Crystal record: ScGaTe2H2 (Pmm2)

This crystal was built from YGaSe2H2 (Pmm2; itself made from YSeH by substitution) by replacing Se by Te, then replacing Y by Sc.

Method
The geometry is from PBEsol (VASP, 520 eV cutoff) under symmetry constraints. Values from the machine-learned potential PET-MAD-S 1.6 follow a separate relaxation.

Computing times, on virtual CPUs of a shared server
Method | k-points | One run
PBEsol (VASP) | 10×8×5 | 2.4 min on 1 CPU
PET-MAD-S 1.6 | n/a | under 1 s on 1 CPU
One run is the wall time to compute the 6-atom cell from scratch, at fixed geometry with those k-points, plus any analysis of its bands, orbitals and charges, which differs between methods.

A machine-learned potential finds that this structure, once disturbed, distorts and gains at least 57 meV per atom. The density of states is a broadened average over interpolated bands, and can be 20% or more from the value at the Fermi level itself.

Properties
Method | Formation energy (eV/atom) | Volume per atom (Å³) | Density of states at E_F (states/eV per atom)
PBEsol | −0.367 | 17.58 | 0.21
PET-MAD-S 1.6 | −0.353 | 18.57 | n/a

It has no band gap in PBEsol.

Stability
At 0 K, PET-MAD-S 1.6 finds it unstable, with imaginary vibration at the zone centre (down to 69i cm⁻¹).

Structure
The crystal is orthorhombic (Pmm2). Its primitive cell in extended XYZ format, in Å:
6
Lattice="3.3516 0 0 0 4.0167 0 0 0 7.8329" pbc="T T T"
H 0 0 5.076
H 1.676 0 0.89
Ga 0 0 0.289
Te 1.676 2.008 6.423
Te 0 2.008 2.702
Sc 1.676 0 4.203